Tetragonal Ga5N4P from first principles

Ga5N4P was modelled from Al5N4P (I-4m2; itself made from AlN by substitution) by replacing Al by Ga.

Method
The geometry is from r2SCAN (VASP, 520 eV cutoff) under symmetry constraints. Values from PBEsol (VASP), the machine-learned potential MACE-MPA-0 and vdW-DF2 (VASP) follow a separate relaxation.

Computing times, on virtual CPUs of a shared Intel Xeon server
Method | k-points | One run
r2SCAN (VASP) | 10×10×10 | 4.3 min on 4 CPUs
PBEsol (VASP) | 10×10×10 | 4.1 min on 2 CPUs
vdW-DF2 (VASP) | 10×10×10 | 2.7 min on 6 CPUs
MACE-MPA-0 | n/a | under 1 s on 1 CPU
One run is the wall time to compute the 10-atom cell from scratch, at fixed geometry with those k-points, plus any analysis of its bands, orbitals and charges, which differs between methods.

The formation energy's elemental references include orthorhombic P. vdW-DF2 is the second nonlocal van der Waals functional, made for molecules. The density of states is a broadened average over interpolated bands, and can be 20% or more from the value at the Fermi level itself.

Structure
Tetragonal, I-4m2 (No. 119), with a = 3.335 Å, c = 23.245 Å
N 4f (0, 1/2, 0.1377), 4f (1/2, 0, 0.0459)
Ga 4e (0, 0, 0.0918), 4e (0, 0, 0.3151), 2b (0, 0, 1/2)
P 2d (1/2, 0, 1/4)

Properties
Method | Formation energy (eV/atom) | Volume per atom (Å³) | Bulk modulus (GPa) | Density of states at E_F (states/eV per atom)
r2SCAN | −0.493 | 12.92 | n/a | 0.03
PBEsol | −0.439 | 12.84 | n/a | 0.05
MACE-MPA-0 | −0.371 | 13.24 | 111 | n/a
vdW-DF2 | −0.251 | 14.22 | n/a | 0.06

It has no band gap in r2SCAN, and the states at the Fermi level are mainly P p and Ga p.

Stability
At 0 K, MACE-MPA-0 finds no imaginary vibration in a supercell of 40 atoms.